Relaxed structures: Rb2MnBr4

In Rb2MnBr4, one Br atom in 16 (next to 1 Mn) was replaced by S, Cl or Se. All runs used one cell of 28 atoms, in which the atoms and the lattice relaxed.

Rb2MnBr4 (I4/mmm), spin-polarized, relaxed in r2SCAN:
{"group": "I4/mmm", "cell": {"a": 5.331, "c": 16.984}, "sites": [["Br", "4c", 0, 0.5, 0], ["Br", "4e", 0, 0, 0.1575], ["Mn", "2a", 0, 0, 0], ["Rb", "4e", 0, 0, 0.3596]]}

Rb2MnBr4 (I4/mmm), spin-polarized, relaxed in PBEsol:
{"group": "I4/mmm", "cell": {"a": 5.253, "c": 16.732}, "sites": [["Br", "4c", 0, 0.5, 0], ["Br", "4e", 0, 0, 0.1568], ["Mn", "2a", 0, 0, 0], ["Rb", "4e", 0, 0, 0.36]]}

Rb2MnBr4 (I4/mmm), spin-polarized, relaxed in r2SCAN+rVV10:
{"group": "I4/mmm", "cell": {"a": 5.272, "c": 16.842}, "sites": [["Br", "4c", 0, 0.5, 0], ["Br", "4e", 0, 0, 0.1588], ["Mn", "2a", 0, 0, 0], ["Rb", "4e", 0, 0, 0.3594]]}

Rb2MnBr4 (I4/mmm), spin-polarized, relaxed in HSE06:
{"group": "I4/mmm", "cell": {"a": 5.389, "c": 17.045}, "sites": [["Br", "4c", 0, 0.5, 0], ["Br", "4e", 0, 0, 0.1568], ["Mn", "2a", 0, 0, 0], ["Rb", "4e", 0, 0, 0.3597]]}

S substituting for Br (next to 1 Mn) in Rb2MnBr4 (I4/mmm), 1 in 16, spin-polarized, relaxed in r2SCAN:
28
Lattice="-2.657 2.657 -8.4174 10.6321 0.0006 -0.0011 -0.0006 -10.6321 -0.0011" pbc="T T T"
Br -0.007 -7.971 -8.401
Mn 2.661 -7.977 -8.395
Br 2.654 -5.309 -8.401
Mn 2.664 -2.657 -8.401
Mn 7.973 2.653 -8.401
Mn 7.978 -2.661 -8.213
Rb 5.368 -5.259 -6.066
Rb -0.057 -0.052 -6.064
Rb 5.372 -0.056 -6.069
Rb -0.054 -5.263 -6.006
S 7.969 -2.652 -6.023
Br 2.659 -7.975 -5.75
Br 7.974 -7.978 -5.751
Br 2.662 -2.658 -5.75
Br 5.313 -5.314 -2.654
Br -0.002 0.003 -2.652
Br 5.319 -0.003 -2.654
Br 0.004 -5.321 -2.507
Rb 7.966 -2.65 -2.507
Rb 2.664 -7.98 -2.364
Rb 7.968 -7.983 -2.354
Rb 2.667 -2.652 -2.353
Br 8.002 -5.305 -0.05
Br 0.003 -7.944 -0.018
Br 2.628 -5.32 -0.018
Br -0.01 -2.687 -0.049
Br 5.325 -2.665 -0.001
Br 7.982 -0.008 -0.001

S substituting for Br (next to 1 Mn) in Rb2MnBr4 (I4/mmm), 1 in 16, spin-polarized, relaxed in PBEsol:
28
Lattice="-2.6163 2.6163 -8.2888 10.4698 0.0006 -0.0012 -0.0006 -10.4698 -0.0012" pbc="T T T"
Mn 2.62 -7.855 -8.263
Mn 7.851 -7.856 -8.275
Br -0.007 -7.85 -8.271
Br 2.615 -5.228 -8.271
Mn 2.622 -2.616 -8.273
Br 2.629 -0.008 -8.287
Br 5.243 2.607 -8.287
Mn 7.85 -2.615 -8.097
Rb 5.293 -5.171 -5.98
Rb -0.063 -0.058 -5.979
Rb 5.297 -0.062 -5.982
Rb -0.061 -5.175 -5.92
S 7.847 -2.612 -5.948
Br 2.616 -7.851 -5.671
Br 7.854 -7.857 -5.673
Br 2.622 -2.619 -5.672
Br 5.234 -5.232 -2.601
Br -0.003 0 -2.6
Br 5.238 -0.003 -2.6
Rb 7.841 -2.606 -2.472
Br 0.005 -5.24 -2.439
Rb 2.626 -7.861 -2.323
Rb 7.843 -7.866 -2.312
Rb 2.631 -2.609 -2.311
Br 7.882 -5.223 -0.055
Br -0.012 -2.647 -0.054
Br 0.004 -7.824 -0.021
Br 2.589 -5.239 -0.021

S substituting for Br (next to 1 Mn) in Rb2MnBr4 (I4/mmm), 1 in 16, spin-polarized, relaxed in r2SCAN+rVV10:
28
Lattice="-2.6282 2.6282 -8.3459 10.5144 0.0004 -0.0003 -0.0004 -10.5144 -0.0003" pbc="T T T"
Br -0.006 -7.882 -8.321
Mn 2.631 -7.888 -8.323
Mn 7.884 -7.889 -8.328
Br 2.625 -5.251 -8.321
Mn 2.632 -2.627 -8.328
Mn 7.882 -2.625 -8.132
Rb 5.303 -5.206 -6.011
Rb -0.051 -0.046 -6.01
Rb 5.306 -0.048 -6.015
Rb -0.049 -5.208 -5.94
S 7.874 -2.617 -5.942
Br 2.634 -7.891 -5.678
Br 7.879 -7.895 -5.68
Br 2.638 -2.622 -5.679
Br 5.25 -5.263 -2.651
Br 0.006 0.007 -2.651
Br 5.253 0.005 -2.653
Br 0.011 -5.269 -2.504
Rb 7.877 -2.619 -2.51
Rb 2.636 -7.893 -2.341
Rb 7.878 -7.897 -2.336
Rb 2.64 -2.621 -2.336
Br 7.914 -5.245 -0.058
Br -0.012 -2.657 -0.058
Br 0.004 -7.859 -0.012
Br 2.602 -5.261 -0.012
Br 5.269 -2.635 -0.01
Br 7.892 -0.012 -0.01

S substituting for Br (next to 1 Mn) in Rb2MnBr4 (I4/mmm), 1 in 16, spin-polarized, relaxed in HSE06:
28
Lattice="-2.6875 2.6875 -8.4709 10.7399 -0.0004 0.0031 0.0004 -10.7399 0.0031" pbc="T T T"
Br -0.012 -8.048 -8.464
Br 2.678 -5.358 -8.464
Mn 2.687 -2.681 -8.451
Br 2.689 -0.007 -8.451
Br 5.377 2.681 -8.451
Mn 2.684 -8.054 -8.436
Mn 8.051 -8.057 -8.448
Mn 8.055 -2.685 -8.304
Rb 5.434 -5.295 -6.093
S 8.057 -2.687 -6.057
Rb -0.075 -0.064 -6.096
Rb 5.44 -0.071 -6.094
Rb -0.07 -5.3 -6.05
Br 2.672 -8.042 -5.793
Br 8.061 -8.05 -5.794
Br 2.68 -2.69 -5.797
Br 5.376 -5.353 -2.651
Br -0.017 -0.006 -2.654
Br 5.389 -0.019 -2.649
Br -0.005 -5.364 -2.538
Rb 8.05 -2.68 -2.472
Rb 2.689 -8.059 -2.385
Rb 8.05 -8.066 -2.365
Rb 2.696 -2.68 -2.368
Br 0.003 -8.019 -0.024
Br 2.65 -5.372 -0.024
Br 8.086 -5.364 -0.036
Br -0.007 -2.716 -0.039

Cl substituting for Br (next to 1 Mn) in Rb2MnBr4 (I4/mmm), 1 in 16, spin-polarized, relaxed in r2SCAN:
28
Lattice="-2.6659 2.6659 -8.4417 10.6653 0 -0.0006 0 -10.6653 -0.0006" pbc="T T T"
Br 0 -7.999 -8.441
Mn 7.997 -8.001 -8.435
Br 2.666 -5.333 -8.441
Br 8.001 -5.336 -8.419
Br 0.003 -2.669 -8.418
Mn 2.668 -2.664 -8.434
Br 5.331 -2.661 -8.435
Mn 7.996 -2.664 -8.361
Br 7.993 0.002 -8.435
Rb -0.001 -5.332 -6.058
Rb 5.335 -5.33 -6.079
Rb -0.003 -0.002 -6.079
Rb 5.336 -0.004 -6.084
Cl 7.995 -2.663 -5.88
Br 2.67 -8.002 -5.778
Br 7.997 -8.004 -5.765
Br 2.671 -2.665 -5.764
Br 5.333 -5.331 -2.668
Br -0.001 -0.001 -2.668
Br 5.335 -0.002 -2.674
Br 0 -5.332 -2.634
Rb 8.006 -2.674 -2.47
Rb 2.657 -7.989 -2.363
Rb 8.009 -7.99 -2.357
Rb 2.658 -2.676 -2.356
Br 5.339 -2.667 -0.012
Mn 5.334 -0.001 -0.005
Br 8 -0.007 -0.012

Cl substituting for Br (next to 1 Mn) in Rb2MnBr4 (I4/mmm), 1 in 16, spin-polarized, relaxed in PBEsol:
28
Lattice="-2.6266 2.6266 -8.3142 10.5084 -0.0005 -0.0008 0.0005 -10.5084 -0.0008" pbc="T T T"
Br 7.883 -5.259 -8.294
Br 0.004 -2.629 -8.293
Mn 2.63 -2.626 -8.308
Br 5.251 -2.621 -8.309
Br 7.875 0.003 -8.309
Mn 7.88 2.624 -8.308
Mn 7.88 -2.626 -8.232
Rb 0.001 -5.255 -5.972
Rb 5.256 -5.254 -5.995
Rb 0 -0.001 -5.995
Rb 5.257 -0.003 -5.999
Cl 7.879 -2.625 -5.801
Br 2.631 -7.885 -5.703
Br 7.88 -7.885 -5.69
Br 2.631 -2.626 -5.689
Br -0.001 -5.253 -2.576
Br 5.255 -5.253 -2.617
Br -0.002 -0.001 -2.616
Br 5.256 -0.002 -2.623
Rb 7.888 -2.634 -2.42
Rb 2.618 -7.872 -2.322
Rb 7.891 -7.873 -2.316
Rb 2.618 -2.636 -2.315
Br 2.627 -10.507 -0.001
Br 5.253 -7.881 -0.001
Br 5.261 -2.628 -0.013
Mn 5.256 -0.002 -0.005
Br 7.881 -0.007 -0.013

Cl substituting for Br (next to 1 Mn) in Rb2MnBr4 (I4/mmm), 1 in 16, spin-polarized, relaxed in r2SCAN+rVV10:
28
Lattice="-2.6351 2.6351 -8.3709 10.543 -0.0002 -0.0009 0.0002 -10.543 -0.0009" pbc="T T T"
Br 0.001 -7.907 -8.368
Br 2.636 -5.272 -8.368
Mn 2.639 -2.635 -8.364
Br 5.271 -2.629 -8.371
Br 7.901 0.001 -8.371
Mn 7.906 2.633 -8.364
Br 7.909 -5.274 -8.346
Br 0.002 -2.638 -8.345
Mn 7.906 -2.635 -8.286
Rb -0.001 -5.27 -6
Rb 5.275 -5.268 -6.024
Rb -0.004 -0.003 -6.024
Rb 5.277 -0.006 -6.03
Cl 7.901 -2.629 -5.802
Br 2.642 -7.914 -5.708
Br 7.904 -7.915 -5.696
Br 2.644 -2.632 -5.695
Br 5.268 -5.274 -2.668
Br 0.002 0.004 -2.667
Br 5.27 0.001 -2.673
Br 0.003 -5.274 -2.633
Rb 7.913 -2.642 -2.463
Rb 2.627 -7.898 -2.347
Rb 7.916 -7.899 -2.342
Rb 2.628 -2.644 -2.341
Br 5.279 -2.637 -0.016
Mn 5.274 -0.002 -0.004
Br 7.908 -0.007 -0.016

Cl substituting for Br (next to 1 Mn) in Rb2MnBr4 (I4/mmm), 1 in 16, spin-polarized, relaxed in HSE06:
28
Lattice="-2.6957 2.6957 -8.4693 10.7843 0 -0.0005 0 -10.7843 -0.0005" pbc="T T T"
Mn 8.083 -8.088 -8.462
Mn 2.695 -2.691 -8.462
Br 5.39 -2.692 -8.457
Br 8.084 0.002 -8.457
Br 8.092 -5.396 -8.447
Br 0.004 -2.7 -8.447
Mn 8.083 -2.691 -8.387
Rb 0.003 -5.395 -6.079
Rb 5.391 -5.393 -6.101
Rb 0.001 0.002 -6.1
Rb 5.392 0 -6.105
Cl 8.088 -2.696 -5.908
Br 2.697 -8.089 -5.81
Br 8.09 -8.091 -5.795
Br 2.698 -2.698 -5.795
Br 5.397 -5.387 -2.665
Br -0.005 -0.005 -2.665
Br 5.399 -0.007 -2.673
Br -0.004 -5.389 -2.628
Rb 8.097 -2.705 -2.477
Rb 2.684 -8.077 -2.37
Rb 8.1 -8.078 -2.363
Rb 2.686 -2.708 -2.363
Br 5.392 -8.088 -0.005
Br 5.399 -2.697 -0.009
Br 2.696 0 -0.004
Mn 5.391 0.001 -0.007
Br 8.089 -0.007 -0.009

Se substituting for Br (next to 1 Mn) in Rb2MnBr4 (I4/mmm), 1 in 16, spin-polarized, relaxed in r2SCAN:
28
Lattice="-2.6613 2.6613 -8.4567 10.6387 0.0008 0.0022 -0.0008 -10.6387 0.0022" pbc="T T T"
Br -0.009 -7.974 -8.439
Mn 2.658 -7.978 -8.433
Br 2.654 -5.31 -8.439
Mn 2.662 -2.657 -8.441
Mn 7.977 2.658 -8.441
Mn 7.982 -2.662 -8.309
Rb 5.353 -5.278 -6.082
Rb -0.041 -0.034 -6.084
Rb 5.355 -0.036 -6.088
Rb -0.04 -5.28 -6.04
Se 7.975 -2.655 -5.942
Br 2.658 -7.978 -5.781
Br 7.974 -7.978 -5.788
Br 2.659 -2.655 -5.79
Br 5.312 -5.322 -2.653
Br 0.003 0.007 -2.655
Br 5.318 0.001 -2.655
Br 0.005 -5.324 -2.545
Rb 2.669 -7.989 -2.375
Rb 7.969 -7.99 -2.373
Rb 7.971 -2.651 -2.445
Rb 2.671 -2.65 -2.375
Br 8.008 -5.313 -0.05
Br -0.006 -2.689 -0.053
Br 0.001 -7.946 -0.028
Br 2.626 -5.321 -0.028
Br 5.323 -2.666 0.001
Br 7.986 -0.004 0.001

Se substituting for Br (next to 1 Mn) in Rb2MnBr4 (I4/mmm), 1 in 16, spin-polarized, relaxed in PBEsol:
28
Lattice="-2.6181 2.6181 -8.3203 10.4768 0.001 -0.0011 -0.001 -10.4768 -0.0011" pbc="T T T"
Br -0.006 -7.856 -8.304
Mn 2.62 -7.859 -8.3
Mn 7.857 -7.86 -8.311
Br 2.617 -5.233 -8.304
Mn 2.622 -2.619 -8.31
Br 2.625 -0.007 -8.319
Br 5.246 2.614 -8.319
Mn 7.858 -2.619 -8.175
Rb -0.043 -5.196 -5.952
Rb 5.281 -5.195 -5.998
Rb -0.043 -0.043 -5.997
Rb 5.282 -0.043 -6
Se 7.857 -2.618 -5.874
Br 2.619 -7.858 -5.699
Br 7.858 -7.858 -5.71
Br 2.62 -2.62 -5.709
Br 5.235 -5.24 -2.603
Br 0.002 0.002 -2.602
Br 5.237 0.002 -2.604
Br 0.003 -5.242 -2.465
Rb 7.844 -2.605 -2.414
Rb 2.631 -7.87 -2.335
Rb 7.843 -7.871 -2.332
Rb 2.633 -2.605 -2.331
Br 7.888 -5.231 -0.057
Br -0.007 -2.651 -0.056
Br 0.002 -7.827 -0.038
Br 2.588 -5.241 -0.038

Se substituting for Br (next to 1 Mn) in Rb2MnBr4 (I4/mmm), 1 in 16, spin-polarized, relaxed in r2SCAN+rVV10:
28
Lattice="-2.6313 2.6313 -8.3803 10.5195 0.0005 0.002 -0.0005 -10.5195 0.002" pbc="T T T"
Br -0.008 -7.885 -8.358
Mn 2.629 -7.889 -8.36
Mn 7.887 -7.89 -8.362
Br 2.625 -5.252 -8.358
Mn 2.631 -2.628 -8.364
Mn 7.889 -2.629 -8.226
Rb -0.032 -5.228 -5.976
Rb 5.287 -5.226 -6.025
Rb -0.033 -0.028 -6.027
Rb 5.288 -0.028 -6.032
Se 7.883 -2.623 -5.864
Br 2.632 -7.892 -5.706
Br 7.882 -7.892 -5.714
Br 2.632 -2.622 -5.716
Br 5.251 -5.268 -2.652
Br 0.008 0.009 -2.654
Br 5.254 0.006 -2.656
Br 0.008 -5.268 -2.539
Rb 2.641 -7.901 -2.354
Rb 7.879 -7.901 -2.355
Rb 2.641 -2.619 -2.357
Rb 7.88 -2.62 -2.439
Br 7.917 -5.252 -0.055
Br -0.007 -2.658 -0.057
Br 0.002 -7.861 -0.026
Br 2.601 -5.262 -0.026
Br 5.265 -2.635 -0.006
Br 7.895 -0.005 -0.006

Se substituting for Br (next to 1 Mn) in Rb2MnBr4 (I4/mmm), 1 in 16, spin-polarized, relaxed in HSE06 (doubtful: the run may have ended in a false, metastable or unconverged electronic or spin state):
28
Lattice="-2.7284 2.7284 -8.4937 10.8353 -0.0631 0.0048 0.0631 -10.8353 0.0048" pbc="T T T"
Br -2.645 -5.418 -8.459
Br 0.031 -2.741 -8.459
Mn 8.132 -2.746 -8.444
Rb 0.174 -5.56 -6.104
Rb 5.469 -5.403 -6.113
Rb -0.046 -0.019 -6.117
Rb 5.282 0.104 -6.126
Se 8.128 -2.742 -5.876
Br 8.189 -8.175 -5.815
Br 2.748 -8.134 -5.827
Br 2.726 -2.74 -5.82
Br 5.423 -5.452 -2.66
Br 5.44 -0.054 -2.691
Br 0.002 0.027 -2.665
Br 0.034 -5.42 -2.627
Rb 8.206 -8.158 -2.364
Rb 2.754 -8.14 -2.358
Rb 2.709 -2.757 -2.369
Rb 8.128 -2.742 -2.354
Br 8.184 -10.857 0.008
Mn 0.068 -10.83 0.003
Br 5.487 -8.173 -0.02
Mn 5.444 -5.454 0.003
Br 8.128 -5.431 0.004
Br 5.408 -2.735 0.003
Br 10.817 -2.742 0.004
Br 2.724 -0.038 -0.025
Mn 5.421 -0.035 -0.028
